Relaxed structures from a DFT study of Ti on Li's site in LiTaO3 (R3c)

They can include metastable forms and reference structures, such as a clean host or a free molecule. Learned potentials proposed many of the starting structures, and made any amorphous part.

A periodic cell (Li15O48Ta16Ti, charge +3), relaxed in r2SCAN:
80
Lattice="5.1374 -8.8982 0 -5.1374 -8.8982 0 -5.1374 -2.9661 -9.201" pbc="T T T"
Li -7.657 -16.283 -9.17
Li -2.617 -16.287 -9.174
Li -5.126 -11.916 -9.177
Ti 0.007 -11.868 -9.051
Ta -5.138 -14.829 -8.457
Ta -7.598 -10.343 -8.486
Ta -2.652 -10.309 -8.483
Ta -5.158 -6.046 -8.489
O -4.24 -19.566 -7.621
O -1.484 -11.687 -7.615
O -4.547 -4.337 -7.623
O -4.124 -16.152 -7.516
O -6.789 -15.04 -7.517
O -1.653 -15.041 -7.52
O -4.491 -13.286 -7.523
O -6.695 -11.707 -7.517
O -4.206 -10.577 -7.491
O -7.053 -8.861 -7.493
O -1.917 -8.837 -7.528
O -4.143 -7.255 -7.494
Li -5.13 -17.791 -6.921
Li -7.707 -13.347 -6.924
Li -2.57 -13.346 -6.92
Li -5.133 -8.897 -6.753
Ta -2.587 -16.313 -6.159
Ta -5.126 -11.885 -6.158
Ta -2.557 -7.399 -6.159
Ta 0 -11.866 -6.076
O -3.596 -17.646 -5.222
O -3.222 -14.785 -5.195
O -6.129 -13.193 -5.191
O -0.982 -13.216 -5.208
O -3.47 -12.088 -5.215
O -5.759 -10.335 -5.229
O -0.675 -10.336 -5.21
O -3.574 -8.72 -5.225
O -6.071 -7.63 -5.221
O -0.92 -7.611 -5.191
O -3.204 -5.856 -5.223
O -3.475 -3.142 -5.208
Li -5.137 -14.828 -4.606
Li -2.622 -10.371 -4.599
Li -7.666 -10.339 -4.601
Li -5.114 -5.981 -4.597
Ta -2.581 -13.394 -3.882
Ta -5.138 -8.898 -3.883
Ta -0.029 -8.867 -3.884
Ta -2.526 -4.438 -3.881
O -1.652 -18.012 -2.934
O -1.572 -14.678 -2.879
O -4.217 -13.556 -2.903
O 0.938 -13.541 -2.902
O -1.916 -11.834 -2.906
O -4.118 -10.219 -2.933
O 0.987 -10.215 -2.901
O -1.647 -9.095 -2.88
O -4.496 -7.355 -2.935
O 0.643 -7.363 -2.905
O -1.559 -5.769 -2.903
O -1.91 -2.917 -2.886
Li -2.562 -16.334 -2.322
Li -5.12 -11.848 -2.329
Li -2.586 -7.404 -2.332
Li 0.003 -11.864 -2.241
Ta 0.064 -14.77 -1.631
Ta -2.542 -10.471 -1.638
Ta 2.484 -10.36 -1.634
Ta 0.004 -5.935 -1.617
O -0.885 -16.274 -0.588
O -0.621 -13.312 -0.612
O -3.594 -11.705 -0.621
O 1.572 -11.678 -0.608
O -0.945 -10.594 -0.606
O -3.375 -8.887 -0.594
O 1.945 -8.823 -0.627
O -1.001 -7.28 -0.627
O -3.474 -6.158 -0.619
O 1.667 -6.127 -0.624
O -0.663 -4.388 -0.63
O -0.873 -1.534 -0.589

A periodic cell (Li15O48Ta16Ti, charge +1), relaxed in r2SCAN:
80
Lattice="5.1374 -8.8982 0 -5.1374 -8.8982 0 -5.1374 -2.9661 -9.201" pbc="T T T"
Li -7.687 -16.286 -9.172
Li -2.6 -16.297 -9.166
Li -5.127 -11.881 -9.17
Ti -0.005 -11.862 -8.8
Ta -5.141 -14.824 -8.466
Ta -7.605 -10.332 -8.5
Ta -2.665 -10.307 -8.501
Ta -5.157 -6.035 -8.504
O -4.195 -19.421 -7.55
O -4.123 -16.14 -7.517
O -6.791 -15.043 -7.516
O -1.649 -15.025 -7.508
O -4.505 -13.282 -7.52
O -6.714 -11.697 -7.506
O -1.63 -11.697 -7.538
O -4.255 -10.559 -7.515
O -1.916 -8.851 -7.513
O -7.027 -8.827 -7.509
O -4.136 -7.29 -7.509
O -4.46 -4.455 -7.539
Li -2.611 -13.359 -6.852
Li 0.001 -8.852 -6.851
Li -2.539 -4.457 -6.852
Li -5.135 -8.89 -6.789
Ta -2.572 -16.306 -6.162
Ta -5.14 -11.863 -6.159
Ta -0.003 -11.863 -6.19
Ta -2.57 -7.411 -6.16
O -3.583 -17.629 -5.218
O -3.227 -14.774 -5.212
O -6.14 -13.187 -5.21
O -1.012 -13.207 -5.193
O -3.492 -12.067 -5.212
O -5.78 -10.324 -5.212
O -0.663 -10.317 -5.192
O -3.575 -8.731 -5.209
O -6.066 -7.612 -5.202
O -0.923 -7.61 -5.205
O -3.211 -5.873 -5.22
O -3.466 -3.156 -5.2
Li -2.56 -19.25 -4.576
Li -5.141 -14.817 -4.598
Li -2.591 -10.376 -4.562
Li -5.118 -5.943 -4.566
Ta -2.537 -13.356 -3.893
Ta -5.142 -8.892 -3.861
Ta -0.031 -8.913 -3.895
Ta -2.581 -4.407 -3.894
O -1.654 -18.004 -2.918
O -1.583 -14.677 -2.875
O -4.216 -13.551 -2.922
O 0.921 -13.562 -2.903
O -1.939 -11.809 -2.897
O -4.13 -10.214 -2.915
O 1.007 -10.206 -2.897
O -1.657 -9.086 -2.88
O -4.496 -7.355 -2.919
O 0.641 -7.372 -2.914
O -1.565 -5.759 -2.927
O -1.911 -2.916 -2.882
Li -5.109 -11.854 -2.31
Li -0.005 -11.856 -2.263
Li -2.582 -7.379 -2.309
Li 2.564 -7.433 -2.299
Ta -0.005 -5.926 -1.662
Ta 0.017 -14.811 -1.584
Ta -2.567 -10.402 -1.589
Ta 2.541 -10.371 -1.587
O -0.934 -16.221 -0.576
O -0.642 -13.298 -0.61
O -3.594 -11.708 -0.627
O 1.566 -11.69 -0.606
O -0.938 -10.58 -0.602
O -3.312 -8.876 -0.559
O 1.926 -8.826 -0.627
O -1.007 -7.262 -0.644
O -3.483 -6.137 -0.62
O 1.647 -6.119 -0.631
O -0.662 -4.403 -0.633
O -0.904 -1.588 -0.567

A periodic cell (Li15O48Ta16Ti, charge +1, atomic moments summing to 1.7 μB), relaxed in r2SCAN:
80
Lattice="5.1374 -8.8982 0 -5.1374 -8.8982 0 -5.1374 -2.9661 -9.201" pbc="T T T"
Li -7.683 -16.29 -9.172
Li -2.595 -16.308 -9.175
Li -5.131 -11.892 -9.179
Ti 0.068 -11.859 -8.959
Ta -5.14 -14.829 -8.479
Ta -7.659 -10.376 -8.501
Ta -2.627 -10.335 -8.495
Ta -5.145 -5.988 -8.513
O -1.551 -11.709 -7.57
O -4.475 -4.389 -7.55
O -4.231 -19.452 -7.512
O -4.124 -16.143 -7.524
O -6.787 -15.042 -7.52
O -1.638 -15.025 -7.516
O -4.498 -13.289 -7.528
O -6.71 -11.715 -7.518
O -4.218 -10.577 -7.51
O -1.912 -8.851 -7.523
O -7.057 -8.841 -7.509
O -4.133 -7.265 -7.513
Li -2.583 -13.352 -6.887
Li 0.003 -8.858 -6.866
Li -2.55 -4.463 -6.866
Li -5.142 -8.893 -6.817
Ta -2.561 -16.323 -6.189
Ta -5.142 -11.875 -6.173
Ta -2.572 -7.414 -6.177
Ta 0.001 -11.852 -6.116
O -3.585 -17.627 -5.22
O -3.216 -14.78 -5.219
O -6.138 -13.193 -5.209
O -0.994 -13.206 -5.209
O -3.487 -12.076 -5.227
O -5.776 -10.333 -5.23
O -0.677 -10.329 -5.193
O -3.576 -8.736 -5.223
O -6.06 -7.623 -5.217
O -0.924 -7.617 -5.212
O -3.205 -5.873 -5.226
O -3.479 -3.154 -5.192
Li -2.553 -19.247 -4.581
Li -5.134 -14.831 -4.606
Li -2.602 -10.38 -4.576
Li -5.119 -5.953 -4.58
Ta -2.575 -13.376 -3.897
Ta -5.139 -8.898 -3.879
Ta -0.011 -8.886 -3.886
Ta -2.556 -4.445 -3.877
O -1.655 -18.01 -2.935
O -1.577 -14.674 -2.9
O 0.925 -13.56 -2.914
O -4.217 -13.548 -2.917
O -1.92 -11.821 -2.93
O -4.13 -10.227 -2.93
O 1 -10.216 -2.918
O -1.645 -9.096 -2.906
O -4.493 -7.364 -2.933
O 0.648 -7.363 -2.911
O -1.562 -5.778 -2.91
O -1.916 -2.928 -2.9
Li -2.566 -16.329 -2.31
Li -5.125 -11.857 -2.311
Li 0.003 -11.864 -2.272
Li -2.577 -7.411 -2.307
Ta 0.019 -14.809 -1.601
Ta -2.55 -10.435 -1.625
Ta 2.535 -10.375 -1.602
Ta 0.004 -5.934 -1.608
O -3.227 -8.851 -0.657
O -0.94 -16.21 -0.617
O -0.645 -13.301 -0.619
O -3.579 -11.723 -0.633
O 1.562 -11.698 -0.62
O -0.93 -10.59 -0.618
O 1.927 -8.833 -0.632
O -0.972 -7.247 -0.597
O -3.484 -6.146 -0.627
O 1.672 -6.128 -0.628
O -0.655 -4.404 -0.624
O -0.924 -1.648 -0.617

A periodic cell (Li15O48Ta16Ti, charge -1), relaxed in r2SCAN:
80
Lattice="5.1374 -8.8982 0 -5.1374 -8.8982 0 -5.1374 -2.9661 -9.201" pbc="T T T"
Li -5.16 -11.877 -9.187
Li -7.69 -7.427 -9.18
Li -2.577 -7.418 -9.18
Ti -5.005 -3.036 -8.817
Ta -5.124 -5.872 -8.565
Ta -5.141 -14.832 -8.497
Ta -7.742 -10.455 -8.516
Ta -2.618 -10.362 -8.494
O -1.594 -11.769 -7.575
O -4.129 -16.131 -7.537
O -6.772 -15.041 -7.519
O -1.63 -15.01 -7.543
O -4.498 -13.29 -7.539
O -6.718 -11.746 -7.524
O -4.23 -10.576 -7.513
O -7.095 -8.856 -7.482
O -1.912 -8.877 -7.509
O -4.098 -7.26 -7.519
O -4.266 -19.355 -7.427
O -4.4 -4.429 -7.392
Li -2.581 -13.373 -6.857
Li -5.163 -8.874 -6.914
Li -0.013 -8.819 -6.836
Li -2.514 -4.479 -6.797
Ta -2.52 -16.337 -6.251
Ta -5.15 -11.878 -6.184
Ta 0.029 -11.836 -6.167
Ta -2.624 -7.421 -6.216
O -3.584 -17.597 -5.216
O -3.222 -14.788 -5.233
O -6.139 -13.202 -5.217
O -1.015 -13.192 -5.199
O -3.507 -12.077 -5.229
O -5.796 -10.341 -5.234
O -0.698 -10.321 -5.178
O -3.577 -8.754 -5.215
O -6.04 -7.613 -5.225
O -0.935 -7.606 -5.228
O -3.203 -5.885 -5.207
O -3.459 -3.142 -5.164
Li -2.578 -19.236 -4.59
Li 0.004 -14.824 -4.594
Li -2.58 -10.397 -4.571
Li 0.006 -5.947 -4.589
Ta -2.574 -13.412 -3.927
Ta -5.142 -8.906 -3.899
Ta -0.026 -8.88 -3.941
Ta -2.575 -4.442 -3.88
O -1.667 -17.998 -2.956
O -1.579 -14.704 -2.895
O -4.221 -13.562 -2.929
O 0.911 -13.573 -2.91
O -1.932 -11.843 -2.943
O -4.151 -10.248 -2.948
O 1.003 -10.22 -2.944
O -1.658 -9.115 -2.92
O -4.497 -7.382 -2.924
O 0.627 -7.38 -2.906
O -1.573 -5.776 -2.903
O -1.913 -2.934 -2.903
Li -0.003 -11.865 -2.319
Li -2.57 -7.435 -2.293
Li 2.524 -7.428 -2.317
Li -0.014 -2.981 -2.291
Ta -2.556 -10.441 -1.653
Ta 0.002 -14.842 -1.586
Ta 2.519 -10.361 -1.625
Ta -0.019 -5.942 -1.598
O -3.557 -11.787 -0.66
O -3.25 -8.869 -0.71
O -0.91 -1.664 -0.708
O -0.905 -16.245 -0.559
O -0.655 -13.319 -0.616
O 1.562 -11.702 -0.636
O -0.932 -10.592 -0.633
O 1.906 -8.834 -0.635
O -0.982 -7.248 -0.583
O -3.488 -6.155 -0.637
O 1.692 -6.164 -0.637
O -0.64 -4.432 -0.603

A periodic cell (Li15O48Ta16Ti, charge -1, atomic moments summing to 1.7 μB), relaxed in r2SCAN:
80
Lattice="5.1374 -8.8982 0 -5.1374 -8.8982 0 -5.1374 -2.9661 -9.201" pbc="T T T"
Li -2.577 -16.308 -9.172
Li -5.137 -11.845 -9.164
Li -2.586 -7.398 -9.194
Ti -0.05 -11.919 -8.83
Ta -5.149 -14.831 -8.494
Ta -7.699 -10.387 -8.508
Ta -2.572 -10.378 -8.518
Ta -5.154 -5.929 -8.521
O -4.266 -19.406 -7.508
O -4.14 -16.14 -7.529
O -6.792 -15.049 -7.53
O -1.664 -15 -7.523
O -4.508 -13.301 -7.524
O -6.727 -11.715 -7.518
O -4.252 -10.597 -7.531
O -1.906 -8.876 -7.507
O -7.087 -8.85 -7.482
O -4.129 -7.276 -7.509
O -1.639 -11.755 -7.448
O -4.412 -4.456 -7.435
Li -5.143 -8.902 -6.897
Li -2.619 -13.372 -6.819
Li -0.003 -8.849 -6.847
Li -2.522 -4.464 -6.839
Ta -2.551 -16.309 -6.209
Ta 0.003 -11.879 -6.175
Ta -5.133 -11.843 -6.202
Ta -2.606 -7.431 -6.219
O -3.591 -17.605 -5.209
O -3.243 -14.781 -5.213
O -6.135 -13.191 -5.227
O -1.003 -13.216 -5.162
O -3.505 -12.073 -5.215
O -5.798 -10.327 -5.223
O -0.673 -10.334 -5.166
O -3.583 -8.752 -5.22
O -6.058 -7.606 -5.216
O -0.936 -7.607 -5.222
O -3.201 -5.893 -5.214
O -3.45 -3.141 -5.187
Li -2.576 -19.234 -4.607
Li -2.585 -10.391 -4.571
Li -5.113 -5.936 -4.576
Li -0.015 -5.924 -4.589
Ta -2.567 -13.383 -3.902
Ta -5.146 -8.896 -3.893
Ta -0.038 -8.888 -3.932
Ta -2.561 -4.43 -3.916
O -1.666 -18 -2.943
O -1.592 -14.691 -2.892
O 0.913 -13.557 -2.934
O -4.231 -13.548 -2.906
O -1.956 -11.827 -2.901
O -4.149 -10.222 -2.931
O 0.996 -10.219 -2.928
O -1.671 -9.085 -2.897
O -4.494 -7.363 -2.935
O 0.623 -7.386 -2.89
O -1.573 -5.766 -2.919
O -1.911 -2.933 -2.887
Li -5.131 -11.859 -2.29
Li -0.022 -11.862 -2.314
Li -2.562 -7.385 -2.307
Li 2.547 -7.425 -2.291
Ta 0.019 -14.806 -1.609
Ta -2.566 -10.396 -1.615
Ta 2.512 -10.384 -1.635
Ta -0.001 -5.926 -1.611
O -0.917 -1.651 -0.669
O -0.964 -16.189 -0.64
O -0.66 -13.297 -0.627
O -3.599 -11.714 -0.629
O 1.553 -11.709 -0.626
O -0.936 -10.572 -0.614
O -3.299 -8.87 -0.602
O 1.911 -8.846 -0.628
O -1.016 -7.249 -0.601
O -3.485 -6.131 -0.633
O 1.646 -6.133 -0.612
O -0.665 -4.431 -0.584

A periodic cell (Li15O48Ta16Ti, atomic moments summing to 0.9 μB), relaxed in r2SCAN:
80
Lattice="5.1374 -8.8982 0 -5.1374 -8.8982 0 -5.1374 -2.9661 -9.201" pbc="T T T"
Li -7.696 -16.288 -9.172
Li -2.583 -16.311 -9.162
Li -5.141 -11.867 -9.173
Ti 0.077 -11.819 -8.82
Ta -5.144 -14.822 -8.471
Ta -7.696 -10.393 -8.508
Ta -2.624 -10.336 -8.485
Ta -5.145 -5.975 -8.506
O -4.132 -16.13 -7.513
O -6.791 -15.038 -7.51
O -1.639 -15.009 -7.503
O -4.505 -13.283 -7.52
O -6.724 -11.718 -7.509
O -1.614 -11.718 -7.52
O -4.242 -10.566 -7.506
O -1.911 -8.853 -7.501
O -7.07 -8.824 -7.491
O -4.134 -7.272 -7.505
O -4.443 -4.426 -7.505
O -4.222 -19.38 -7.429
Li -2.599 -13.358 -6.848
Li -5.156 -8.89 -6.828
Li -0.004 -8.827 -6.821
Li -2.542 -4.461 -6.832
Ta -2.549 -16.328 -6.194
Ta -5.15 -11.861 -6.173
Ta -0.006 -11.842 -6.159
Ta -2.58 -7.412 -6.169
O -3.586 -17.609 -5.196
O -3.229 -14.781 -5.212
O -6.143 -13.188 -5.205
O -1.015 -13.209 -5.181
O -3.508 -12.068 -5.213
O -5.792 -10.325 -5.217
O -0.687 -10.316 -5.154
O -3.577 -8.738 -5.208
O -6.055 -7.612 -5.201
O -0.929 -7.603 -5.202
O -3.21 -5.879 -5.209
O -3.471 -3.157 -5.169
Li -2.571 -19.242 -4.577
Li -2.595 -10.385 -4.559
Li -5.123 -5.934 -4.567
Li 0.001 -5.923 -4.588
Ta -2.559 -13.38 -3.909
Ta -5.14 -8.893 -3.867
Ta -0.022 -8.903 -3.89
Ta -2.572 -4.42 -3.883
O -1.655 -18.002 -2.92
O -1.586 -14.684 -2.877
O 0.919 -13.566 -2.899
O -4.216 -13.546 -2.91
O -1.934 -11.819 -2.915
O -4.139 -10.231 -2.925
O 1.01 -10.205 -2.898
O -1.657 -9.085 -2.889
O -4.495 -7.366 -2.916
O 0.633 -7.371 -2.888
O -1.568 -5.763 -2.905
O -1.91 -2.923 -2.873
Li -5.116 -11.866 -2.303
Li -0.001 -11.856 -2.281
Li -2.574 -7.396 -2.296
Li 2.549 -7.43 -2.301
Ta 0.008 -14.811 -1.587
Ta -2.554 -10.42 -1.618
Ta 2.55 -10.37 -1.582
Ta -0.004 -5.931 -1.613
O -3.25 -8.854 -0.654
O -0.929 -16.221 -0.587
O -0.655 -13.294 -0.606
O -3.583 -11.717 -0.619
O 1.567 -11.695 -0.604
O -0.93 -10.582 -0.611
O 1.924 -8.828 -0.621
O -0.977 -7.223 -0.584
O -3.494 -6.132 -0.616
O 1.668 -6.126 -0.619
O -0.656 -4.39 -0.612
O -0.908 -1.603 -0.588

A periodic cell (Li15O48Ta16Ti, charge +2, atomic moments summing to 0.9 μB), relaxed in r2SCAN:
80
Lattice="5.1374 -8.8982 0 -5.1374 -8.8982 0 -5.1374 -2.9661 -9.201" pbc="T T T"
Li -7.676 -16.276 -9.166
Li -2.613 -16.293 -9.162
Li -5.124 -11.896 -9.167
Ti -0.003 -11.862 -8.968
Ta -5.143 -14.824 -8.456
Ta -7.605 -10.337 -8.491
Ta -2.662 -10.303 -8.489
Ta -5.158 -6.037 -8.493
O -4.222 -19.503 -7.583
O -1.55 -11.685 -7.574
O -4.514 -4.385 -7.582
O -4.124 -16.143 -7.511
O -6.793 -15.041 -7.511
O -1.65 -15.032 -7.505
O -4.501 -13.281 -7.516
O -6.708 -11.697 -7.504
O -4.235 -10.567 -7.498
O -7.046 -8.841 -7.497
O -1.921 -8.844 -7.511
O -4.141 -7.27 -7.497
Li -5.129 -17.77 -6.88
Li -2.593 -13.345 -6.879
Li -2.562 -4.453 -6.878
Li -5.138 -8.891 -6.773
Ta -2.582 -16.303 -6.151
Ta -2.561 -7.406 -6.15
Ta -5.14 -11.873 -6.149
Ta -0.004 -11.864 -6.1
O -3.592 -17.638 -5.219
O -3.221 -14.771 -5.201
O -6.146 -13.186 -5.198
O -0.995 -13.202 -5.198
O -3.482 -12.073 -5.213
O -5.773 -10.327 -5.211
O -0.668 -10.331 -5.2
O -3.577 -8.723 -5.208
O -6.072 -7.619 -5.203
O -0.921 -7.616 -5.194
O -3.212 -5.862 -5.22
O -3.483 -3.147 -5.202
Li -2.549 -19.242 -4.576
Li -5.141 -14.819 -4.605
Li -2.606 -10.371 -4.565
Li -5.119 -5.957 -4.569
Ta -2.574 -13.364 -3.871
Ta -5.142 -8.892 -3.858
Ta -0.018 -8.879 -3.872
Ta -2.555 -4.434 -3.872
O -1.656 -18.006 -2.917
O -1.581 -14.665 -2.879
O -4.225 -13.547 -2.907
O 0.923 -13.548 -2.903
O -1.931 -11.816 -2.903
O -4.125 -10.213 -2.917
O 0.997 -10.21 -2.9
O -1.645 -9.092 -2.882
O 0.648 -7.36 -2.905
O -4.499 -7.35 -2.92
O -1.567 -5.769 -2.909
O -1.919 -2.919 -2.886
Li -5.119 -11.843 -2.314
Li -2.587 -7.396 -2.313
Li 2.573 -7.429 -2.305
Li -0.005 -11.856 -2.247
Ta 0.032 -14.792 -1.597
Ta -2.559 -10.423 -1.6
Ta 2.52 -10.368 -1.6
Ta -0.004 -5.928 -1.625
O -0.939 -16.206 -0.585
O -0.635 -13.298 -0.608
O -3.593 -11.705 -0.62
O 1.563 -11.684 -0.602
O -0.939 -10.585 -0.601
O -3.299 -8.875 -0.586
O 1.932 -8.824 -0.621
O -1 -7.269 -0.627
O -3.481 -6.142 -0.615
O 1.649 -6.113 -0.618
O -0.669 -4.396 -0.624
O -0.911 -1.599 -0.583

A periodic cell (Li15O48Ta16Ti, charge -1), relaxed in r2SCAN:
80
Lattice="5.1374 -8.8982 0 -5.1374 -8.8982 0 -5.1374 -2.9661 -9.201" pbc="T T T"
Li -5.237 -11.86 -9.155
Li -2.504 -16.237 -9.133
Ti 0.053 -11.618 -8.894
Ta -7.858 -10.351 -8.632
Ta -5.153 -14.86 -8.502
Ta -2.628 -10.382 -8.484
Ta -5.123 -5.945 -8.512
O -4.541 -13.295 -7.557
O -6.767 -11.667 -7.561
O -4.444 -4.344 -7.612
O -4.15 -16.132 -7.488
O -6.803 -15.054 -7.532
O -1.632 -15.021 -7.533
O -1.629 -11.739 -7.475
O -4.307 -10.557 -7.539
O -1.938 -8.87 -7.506
O -7.106 -8.82 -7.502
O -4.156 -7.238 -7.508
O -4.28 -19.385 -7.384
Li -7.689 -13.303 -6.889
Li -5.199 -8.917 -6.918
Li -2.644 -13.374 -6.802
Li -0.035 -8.816 -6.775
Ta -2.539 -16.37 -6.22
Ta -5.2 -11.855 -6.245
Ta -2.582 -7.418 -6.18
Ta -0.051 -11.853 -6.135
O -6.188 -13.186 -5.266
O -3.545 -12.107 -5.261
O -3.588 -17.634 -5.198
O -3.228 -14.804 -5.24
O -1.017 -13.252 -5.224
O -5.812 -10.328 -5.214
O -3.577 -8.747 -5.223
O -6.05 -7.619 -5.197
O -0.933 -7.622 -5.212
O -3.236 -5.9 -5.219
O -3.505 -3.174 -5.199
O -0.7 -10.336 -5.15
Li -5.149 -14.791 -4.588
Li -2.628 -10.441 -4.596
Li 2.553 -10.386 -4.591
Li -0.011 -14.822 -4.493
Ta -2.566 -13.432 -3.91
Ta -5.15 -8.925 -3.902
Ta 0.005 -8.898 -3.871
Ta -2.583 -4.438 -3.891
O -1.914 -11.86 -2.969
O -4.133 -10.271 -2.975
O -1.538 -5.767 -2.985
O -1.643 -17.987 -2.909
O -1.536 -14.683 -2.908
O -4.218 -13.577 -2.935
O 0.933 -13.583 -2.922
O 1.016 -10.224 -2.905
O -1.643 -9.109 -2.912
O -4.451 -7.41 -2.896
O 0.651 -7.375 -2.896
O -1.916 -2.915 -2.903
Li -2.484 -7.417 -2.363
Li -5.108 -11.907 -2.345
Li -0.012 -11.929 -2.296
Li 2.581 -7.376 -2.244
Ta -2.554 -10.46 -1.659
Ta 2.561 -10.374 -1.578
Ta -0.031 -5.935 -1.583
Ta 0.111 -14.93 -1.532
O -3.586 -11.755 -0.665
O -0.918 -10.652 -0.664
O -3.214 -8.951 -0.678
O -1.019 -7.264 -0.678
O -3.264 -5.926 -0.709
O -0.659 -4.343 -0.651
O -1.129 -16.159 -0.637
O -0.595 -13.376 -0.584
O 1.603 -11.696 -0.591
O 1.881 -8.857 -0.619
O 1.587 -6.099 -0.59
O -0.886 -1.535 -0.584
Li -2.536 -13.378 -0.021

A periodic cell (Li37O114Ta38Ti, charge +3), relaxed in r2SCAN:
190
Lattice="7.706 10.3812 4.6005 12.8434 -1.483 -4.6005 -5.1374 11.8642 -4.6005" pbc="T T T"
Ti 7.706 10.38 -9.085
O 8.306 9.013 -7.66
O 6.219 10.545 -7.659
O 8.59 11.586 -7.66
Li 5.132 8.899 -6.902
Li 10.273 8.893 -6.903
Li 7.708 13.35 -6.901
Ta 10.3 5.931 -6.17
Ta 2.555 10.357 -6.17
Ta 10.261 14.852 -6.17
Ta 7.705 10.381 -6.105
O 9.625 7.476 -5.257
O 6.713 9.039 -5.255
O 4.23 10.173 -5.256
O 9.364 10.193 -5.256
O 7.04 11.913 -5.256
O 9.263 13.495 -5.255
O 12.201 2.986 -5.229
O 9.272 4.615 -5.231
O 6.786 5.718 -5.238
O 11.93 5.72 -5.223
O 4.496 7.466 -5.242
O 1.557 9.054 -5.222
O 11.837 9.06 -5.24
O -0.947 10.187 -5.229
O 1.93 11.909 -5.232
O 12.204 11.918 -5.239
O 4.127 13.509 -5.237
O 6.785 14.619 -5.242
O 11.916 14.621 -5.232
O 9.631 16.371 -5.224
O 11.863 17.972 -5.228
Li 10.28 2.987 -4.592
Li 2.565 7.412 -4.576
Li 7.711 7.398 -4.568
Li 12.846 7.412 -4.576
Li 0.016 11.847 -4.592
Li 5.12 11.867 -4.567
Li 10.286 11.875 -4.568
Li 7.705 16.316 -4.576
Li 12.821 16.306 -4.592
Ta 10.176 0.062 -3.925
Ta 7.72 4.447 -3.896
Ta 12.852 4.441 -3.874
Ta -0.013 8.893 -3.874
Ta 5.114 8.893 -3.881
Ta 10.288 8.881 -3.881
Ta 2.558 13.333 -3.896
Ta -2.465 13.4 -3.925
Ta 7.711 13.368 -3.88
Ta 12.835 13.361 -3.896
Ta 15.404 17.679 -3.925
Ta 10.274 17.808 -3.874
O 10.933 1.518 -2.954
O -1.585 12.019 -2.953
O 13.767 17.608 -2.954
O 8.627 -0.19 -2.923
O 5.772 1.532 -2.934
O 3.57 3.134 -2.94
O 8.711 3.114 -2.943
O 13.86 3.111 -2.939
O 6.055 4.239 -2.931
O 11.196 4.229 -2.938
O 3.209 5.986 -2.938
O 8.349 5.975 -2.934
O 13.486 5.97 -2.927
O 0.993 7.581 -2.925
O 6.139 7.579 -2.942
O 11.282 7.567 -2.934
O -1.67 8.686 -2.94
O 3.478 8.691 -2.935
O 8.628 8.688 -2.948
O 13.759 8.686 -2.937
O 0.632 10.435 -2.939
O 5.776 10.429 -2.949
O 10.914 10.427 -2.944
O 16.049 10.425 -2.941
O 3.566 12.027 -2.933
O 8.71 12.028 -2.947
O 13.849 12.024 -2.93
O 0.908 13.143 -2.945
O 6.061 13.138 -2.943
O 11.199 13.143 -2.934
O 16.335 13.133 -2.933
O -1.91 14.869 -2.924
O 3.21 14.882 -2.932
O 8.353 14.887 -2.935
O 13.495 14.887 -2.945
O 1.006 16.48 -2.932
O 6.145 16.472 -2.936
O 11.287 16.481 -2.937
O 16.398 16.465 -2.922
O 3.496 17.587 -2.941
O 8.635 17.594 -2.926
O 10.923 19.348 -2.941
Li 7.685 1.494 -2.257
Li 5.137 5.942 -2.278
Li 10.276 5.926 -2.292
Li 15.392 5.917 -2.281
Li -0.004 5.953 -2.28
Li 2.561 10.38 -2.291
Li 7.704 10.38 -2.292
Li 12.83 10.375 -2.278
Li 0.019 14.839 -2.257
Li 5.145 14.821 -2.277
Li 10.276 14.834 -2.291
Li 15.409 14.806 -2.257
Li 7.726 19.269 -2.28
Ta 0.053 3.036 -1.67
Ta 17.892 7.425 -1.67
Ta 5.171 20.679 -1.671
Ta 10.278 2.948 -1.6
Ta 5.151 2.994 -1.619
Ta 2.562 7.407 -1.581
Ta 7.706 7.415 -1.598
Ta 12.851 7.413 -1.581
Ta -0.017 11.868 -1.6
Ta 5.137 11.861 -1.598
Ta 10.272 11.864 -1.598
Ta 15.379 11.862 -1.619
Ta 2.585 16.285 -1.619
Ta 7.702 16.32 -1.581
Ta 12.855 16.324 -1.6
O 4.109 1.607 -0.669
O 17.102 11.653 -0.669
O 1.906 17.884 -0.67
O 1.751 0.013 -0.627
O 1.653 2.751 -0.646
O 6.769 2.752 -0.634
O 4.489 4.488 -0.622
O 9.625 4.487 -0.639
O 1.553 6.087 -0.638
O 6.693 6.1 -0.634
O 11.839 6.088 -0.634
O 4.209 7.209 -0.623
O 9.353 7.2 -0.636
O 14.501 7.201 -0.639
O 1.922 8.949 -0.635
O 7.064 8.948 -0.648
O 12.202 8.94 -0.623
O 17.34 8.957 -0.647
O 19.663 10.409 -0.627
O 4.128 10.545 -0.634
O 9.269 10.542 -0.646
O 14.418 10.543 -0.621
O 11.92 11.645 -0.635
O 1.642 11.667 -0.638
O 6.785 11.654 -0.648
O 4.505 13.4 -0.636
O 9.637 13.399 -0.636
O 14.781 13.385 -0.634
O 1.567 15.007 -0.633
O 6.707 14.996 -0.621
O 11.851 14.99 -0.637
O 4.21 16.114 -0.622
O 9.356 16.108 -0.635
O 7.063 17.858 -0.64
O 4.124 19.438 -0.645
O 1.703 20.722 -0.628
Li 7.689 4.448 0.007
Li 2.564 4.472 0.022
Li 5.143 8.902 -0.022
Li 10.266 8.899 -0.022
Li 15.392 8.882 0.022
Li 7.708 13.338 -0.022
Li 12.851 13.332 0.007
Li 2.577 13.36 0.007
Li 5.159 17.786 0.022
Ta 5.135 5.932 0.712
Ta 10.263 5.888 0.673
Ta 2.535 10.41 0.673
Ta 7.705 10.381 0.684
Ta 12.841 10.38 0.712
Ta 5.137 14.829 0.712
Ta 10.314 14.842 0.673
O 8.71 9.054 1.646
O 6.053 10.175 1.646
O 8.352 11.915 1.645
O 3.489 5.717 1.674
O 5.789 7.469 1.685
O 10.925 7.451 1.667
O 3.557 9.058 1.669
O 13.852 9.063 1.676
O 11.186 10.179 1.686
O 6.139 13.497 1.687
O 8.632 14.634 1.667
O 5.773 16.365 1.674
Li 7.721 7.407 2.237
Li 5.12 11.851 2.241
Li 10.271 11.883 2.235
